Ba2MnVO6 (P4/mmm)

Ba2MnVO6 was built from Ba2MnFeO6 (P4/mmm; itself made from BaFeO3 by substitution) by replacing Fe by V.

How was it computed?
Our DFT code relaxed the cell in PBEsol, with our DFT code's soft PAW datasets, plane waves to 420 eV, Gaussian smearing of 0.1 eV. That geometry also served for the hybrid HSE06 (our DFT code) and AM05+U (VASP; U = 3.25 eV on V d, U = 3.7 eV on Cr d, U = 4 eV on Mn d, U = 4.3 eV on Fe d).

Computing times, on virtual CPUs of a shared Intel Xeon (Granite Rapids) server
Method | k-points | One run
PBEsol (our DFT code) | 9×9×4 | 72 s on 1 CPU
AM05+U (VASP) | 9×9×4 | not given
r2SCAN (our DFT code) | 9×9×4 | 2.1 min on 4 CPUs
HSE06 (our DFT code) | 5×5×3 | 2.9 min on 4 CPUs
One run is the wall time to compute the 10-atom cell from scratch, at fixed geometry with those k-points, plus any analysis of its bands, orbitals and charges, which differs between methods.

A machine-learned potential finds that this structure, once disturbed, distorts and gains at least 37 meV per atom. The formation energy's elemental references include antiferromagnetic fcc Mn. Bulk Ba2MnVO6 was computed with parallel spins. At its relaxed geometry under PBEsol, the lower of two antiparallel starts ends about 35 meV per magnetic atom higher, and no other order was tried.

Where are the atoms?
The crystal is tetragonal (P4/mmm). Its primitive cell in extended XYZ format, in Å:
10
Lattice="-3.9159 0 0 0 -3.9159 0 0 0 7.715" pbc="T T T"
O -1.958 -1.958 5.741
O 0 -1.958 0
O -1.958 0 0
O -1.958 -1.958 1.974
O 0 -1.958 3.857
O -1.958 0 3.857
Mn -1.958 -1.958 0
V -1.958 -1.958 3.857
Ba 0 0 5.833
Ba 0 0 1.882

What does the calculation predict?
Property | Method and value
Formation energy (eV/atom) | PBEsol gives −2.559
Spin moment per atom (μB) | PBEsol gives 0.30, HSE06 gives 0.40, AM05+U gives 0.40
Volume per atom (Å³) | PBEsol gives 11.83
Bulk modulus (GPa) | PBEsol gives 168

It has no band gap in PBEsol. The machine-learned potential MACE-MPA-0 disagrees on the volume per atom, giving 13.14 Å³.

What is known of its stability?
At 0 K, PBEsol finds it unstable, with imaginary vibration at the zone centre (down to 178i cm⁻¹).